Relaxed structures: ThPdSn

In ThPdSn, every Th atom was replaced by Sc, Y, La or Ce. Each began in the structure of ThPdSn, and the atoms and the lattice relaxed within its symmetry.

ThPdSn (F-43m), relaxed in LDA (our DFT code):
{"group": "F-43m", "cell": {"a": 6.664}, "sites": [["Pd", "4a", 0, 0, 0], ["Sn", "4d", 0.25, 0.25, 0.75], ["Th", "4c", 0.25, 0.25, 0.25]]}

ThPdSn (F-43m), relaxed in r2SCAN+rVV10 (VASP):
{"group": "F-43m", "cell": {"a": 6.76}, "sites": [["Pd", "4a", 0, 0, 0], ["Sn", "4d", 0.25, 0.25, 0.75], ["Th", "4c", 0.25, 0.25, 0.25]]}

YPdSn (F-43m), relaxed in PBEsol (VASP):
{"group": "F-43m", "cell": {"a": 6.552}, "sites": [["Pd", "4a", 0, 0, 0], ["Sn", "4d", 0.25, 0.25, 0.75], ["Y", "4c", 0.25, 0.25, 0.25]]}

YPdSn (F-43m), relaxed in LDA (our DFT code):
{"group": "F-43m", "cell": {"a": 6.491}, "sites": [["Pd", "4a", 0, 0, 0], ["Sn", "4d", 0.25, 0.25, 0.75], ["Y", "4c", 0.25, 0.25, 0.25]]}

YPdSn (F-43m), relaxed in r2SCAN+rVV10 (VASP):
{"group": "F-43m", "cell": {"a": 6.594}, "sites": [["Pd", "4a", 0, 0, 0], ["Sn", "4d", 0.25, 0.25, 0.75], ["Y", "4c", 0.25, 0.25, 0.25]]}

LaPdSn (F-43m), relaxed in PBEsol (VASP):
{"group": "F-43m", "cell": {"a": 6.775}, "sites": [["La", "4c", 0.25, 0.25, 0.25], ["Pd", "4a", 0, 0, 0], ["Sn", "4d", 0.25, 0.25, 0.75]]}

LaPdSn (F-43m), relaxed in LDA (our DFT code):
{"group": "F-43m", "cell": {"a": 6.714}, "sites": [["La", "4c", 0.25, 0.25, 0.25], ["Pd", "4a", 0, 0, 0], ["Sn", "4d", 0.25, 0.25, 0.75]]}

LaPdSn (F-43m), relaxed in r2SCAN+rVV10 (VASP):
{"group": "F-43m", "cell": {"a": 6.834}, "sites": [["La", "4c", 0.25, 0.25, 0.25], ["Pd", "4a", 0, 0, 0], ["Sn", "4d", 0.25, 0.25, 0.75]]}

CePdSn (F-43m), relaxed in PBEsol (VASP):
{"group": "F-43m", "cell": {"a": 6.623}, "sites": [["Ce", "4c", 0.25, 0.25, 0.25], ["Pd", "4a", 0, 0, 0], ["Sn", "4d", 0.25, 0.25, 0.75]]}

CePdSn (F-43m), relaxed in LDA (our DFT code):
{"group": "F-43m", "cell": {"a": 6.571}, "sites": [["Ce", "4c", 0.25, 0.25, 0.25], ["Pd", "4a", 0, 0, 0], ["Sn", "4d", 0.25, 0.25, 0.75]]}

CePdSn (F-43m), relaxed in r2SCAN+rVV10 (VASP):
{"group": "F-43m", "cell": {"a": 6.659}, "sites": [["Ce", "4c", 0.25, 0.25, 0.25], ["Pd", "4a", 0, 0, 0], ["Sn", "4d", 0.25, 0.25, 0.75]]}

ScPdSn (F-43m), held on the lattice of ThPdSn, relaxed in r2SCAN (our DFT code):
{"group": "F-43m", "cell": {"a": 6.779}, "sites": [["Pd", "4a", 0, 0, 0], ["Sc", "4c", 0.25, 0.25, 0.25], ["Sn", "4d", 0.25, 0.25, 0.75]]}

ScPdSn (F-43m), held on the lattice of ThPdSn, relaxed in PBEsol (VASP):
{"group": "F-43m", "cell": {"a": 6.713}, "sites": [["Pd", "4a", 0, 0, 0], ["Sc", "4c", 0.25, 0.25, 0.25], ["Sn", "4d", 0.25, 0.25, 0.75]]}

ScPdSn (F-43m), held on the lattice of ThPdSn, relaxed in LDA (our DFT code):
{"group": "F-43m", "cell": {"a": 6.665}, "sites": [["Pd", "4a", 0, 0, 0], ["Sc", "4c", 0.25, 0.25, 0.25], ["Sn", "4d", 0.25, 0.25, 0.75]]}

ScPdSn (F-43m), held on the lattice of ThPdSn, relaxed in r2SCAN+rVV10 (VASP):
{"group": "F-43m", "cell": {"a": 6.76}, "sites": [["Pd", "4a", 0, 0, 0], ["Sc", "4c", 0.25, 0.25, 0.25], ["Sn", "4d", 0.25, 0.25, 0.75]]}
